Relaxed structures: TiSn2Pt2Se10

One point defect at a time was put into a sheet of TiSn2Pt2Se10: Se vacancy (next to 1 Sn and 2 Ti); Se vacancy (next to 1 Pt and 2 Sn). The perfect cell has 30 atoms. Its lattice was held, and the atoms relaxed.

A sheet of TiSn2Pt2Se10, relaxed in r2SCAN:
30
Lattice="1.8699 16.1678 0 -7.4798 0 0 0 0 16.1307" pbc="T T F"
Se -5.61 14.111 6.477
Se -1.87 14.111 6.477
Se -5.61 1.013 6.567
Se -1.87 1.013 6.567
Se -3.74 4.455 6.609
Se 0 4.455 6.609
Se -3.74 10.601 6.651
Se 0 10.601 6.651
Se -5.61 7.539 6.751
Se -1.87 7.539 6.751
Sn -3.74 12.95 8.027
Sn 0 12.95 8.027
Ti -3.74 0 8.065
Ti 0 0 8.065
Sn -5.61 3.218 8.103
Sn -1.87 3.218 8.103
Pt -3.74 6.488 8.075
Pt 0 6.488 8.075
Pt -5.61 9.679 8.056
Pt -1.87 9.679 8.056
Se -3.74 8.628 9.38
Se 0 8.628 9.38
Se -5.61 5.567 9.48
Se -1.87 5.567 9.48
Se -5.61 11.712 9.522
Se -1.87 11.712 9.522
Se -3.74 15.155 9.563
Se 0 15.155 9.563
Se -3.74 2.057 9.654
Se 0 2.057 9.654

A sheet of TiSn2Pt2Se10, relaxed in PBEsol:
30
Lattice="1.8551 16.0661 0 -7.4205 0 0 0 0 16.1307" pbc="T T F"
Se -5.565 14.055 6.47
Se -1.855 14.055 6.47
Se -5.565 0.987 6.555
Se -1.855 0.987 6.555
Se -3.71 4.433 6.603
Se 0 4.433 6.603
Se -3.71 10.536 6.663
Se 0 10.536 6.663
Se -5.565 7.496 6.759
Se -1.855 7.496 6.759
Sn -3.71 12.89 8.037
Sn 0 12.89 8.037
Ti -3.71 0 8.065
Ti 0 0 8.065
Sn -5.565 3.177 8.093
Sn -1.855 3.177 8.093
Pt -3.71 6.439 8.072
Pt 0 6.439 8.072
Pt -5.565 9.627 8.059
Pt -1.855 9.627 8.059
Se -3.71 8.571 9.371
Se 0 8.571 9.371
Se -5.565 5.531 9.468
Se -1.855 5.531 9.468
Se -5.565 11.633 9.528
Se -1.855 11.633 9.528
Se -3.71 15.08 9.575
Se 0 15.08 9.575
Se -3.71 2.012 9.661
Se 0 2.012 9.661

A neutral Se vacancy (next to 1 Sn and 2 Ti) in a sheet of TiSn2Pt2Se10, 30-atom cell, relaxed in r2SCAN:
29
Lattice="1.8699 16.1678 0 -7.4798 0 0 0 0 16.1307" pbc="T T F"
Se -3.742 4.484 6.426
Se 0.003 4.481 6.424
Se -5.609 7.573 6.613
Se -1.871 7.561 6.619
Se 0 10.628 6.582
Se -3.74 10.659 6.607
Se -5.609 14.26 6.659
Se -1.871 14.259 6.66
Se -1.87 0.855 6.772
Pt -3.738 6.519 7.935
Pt -0.002 6.517 7.933
Sn -1.87 3.248 7.952
Sn -5.61 3.384 8.042
Pt -5.608 9.676 7.975
Pt -1.872 9.674 7.972
Sn 0.001 12.879 8.068
Sn -3.741 12.957 8.104
Ti -1.6 16.023 8.504
Ti 1.599 16.024 8.505
Se -1.87 5.603 9.344
Se -3.737 8.615 9.27
Se -0.002 8.609 9.273
Se -5.61 5.626 9.387
Se -5.611 11.623 9.548
Se -1.869 11.619 9.544
Se -3.769 2.091 9.557
Se 0.029 2.092 9.557
Se -3.74 15.23 9.599
Se 0 14.921 10

A neutral Se vacancy (next to 1 Sn and 2 Ti) in a sheet of TiSn2Pt2Se10, 30-atom cell, relaxed in PBEsol:
29
Lattice="1.8551 16.0661 0 -7.4205 0 0 0 0 16.1307" pbc="T T F"
Se -3.711 4.459 6.413
Se 0.001 4.455 6.41
Se -5.565 7.525 6.603
Se -1.856 7.512 6.609
Se -3.71 10.592 6.597
Se 0 10.563 6.572
Se -5.553 14.23 6.674
Se -1.868 14.229 6.675
Se -1.855 0.798 6.811
Sn -1.855 3.214 7.944
Pt -3.71 6.471 7.917
Pt 0 6.469 7.915
Sn -5.566 3.349 8.03
Pt -5.565 9.621 7.957
Pt -1.855 9.619 7.953
Sn 0.001 12.822 8.057
Sn -3.711 12.879 8.101
Ti -1.584 15.914 8.562
Ti 1.584 15.915 8.562
Se -3.707 8.561 9.243
Se -0.003 8.554 9.247
Se -1.855 5.574 9.324
Se -5.566 5.599 9.366
Se -5.572 11.539 9.538
Se -1.849 11.534 9.533
Se -3.743 2.071 9.571
Se 0.033 2.072 9.572
Se -3.71 15.14 9.627
Se 0 14.794 10.044

A neutral Se vacancy (next to 1 Pt and 2 Sn) in a sheet of TiSn2Pt2Se10, 30-atom cell, relaxed in r2SCAN:
29
Lattice="1.8699 16.1678 0 -7.4798 0 0 0 0 16.1307" pbc="T T F"
Se -5.615 14.156 6.422
Se -1.862 14.156 6.447
Se -5.645 1.11 6.59
Se -1.86 1.113 6.59
Se -3.74 4.478 6.618
Se -3.741 10.571 6.606
Se 0 10.594 6.625
Se -5.647 7.512 6.758
Se -1.837 7.512 6.758
Pt -5.614 9.676 8.034
Pt -1.868 9.676 8.033
Sn -3.744 12.931 7.989
Sn 0.003 12.94 8.033
Ti -1.837 16.15 7.959
Pt -3.742 6.482 8.062
Pt -0.002 6.537 8.106
Ti -5.571 16.058 8.063
Sn -5.488 3.14 8.272
Sn -1.999 3.146 8.275
Se -5.638 5.546 9.423
Se -1.847 5.549 9.426
Se -3.74 8.63 9.36
Se -0.002 8.801 9.447
Se -5.59 11.705 9.504
Se -1.886 11.704 9.507
Se -3.739 15.156 9.53
Se -0.019 15.159 9.534
Se -0.005 2.07 9.629
Se -3.742 1.954 9.799

A neutral Se vacancy (next to 1 Pt and 2 Sn) in a sheet of TiSn2Pt2Se10, 30-atom cell, relaxed in PBEsol:
29
Lattice="1.8551 16.0661 0 -7.4205 0 0 0 0 16.1307" pbc="T T F"
Se -5.572 14.106 6.418
Se -1.843 14.095 6.452
Se -5.628 1.054 6.592
Se -1.835 1.074 6.582
Se -3.702 4.466 6.606
Se -3.714 10.507 6.609
Se 0.001 10.531 6.624
Se -5.603 7.464 6.765
Se -1.821 7.464 6.765
Ti -3.661 0.023 7.939
Pt -5.569 9.623 8.026
Pt -1.855 9.625 8.022
Sn -3.715 12.874 7.989
Sn 0.005 12.88 8.042
Pt -3.712 6.439 8.063
Pt -0.002 6.507 8.125
Ti -5.514 15.924 8.13
Sn -5.455 3.106 8.238
Sn -1.978 3.115 8.253
Se -3.711 8.582 9.347
Se -5.588 5.516 9.42
Se -1.838 5.524 9.428
Se -0.005 8.739 9.417
Se -5.542 11.619 9.506
Se -1.871 11.613 9.512
Se -0.007 2.016 9.625
Se -3.697 15.067 9.565
Se -0.044 15.083 9.557
Se -3.717 1.912 9.785
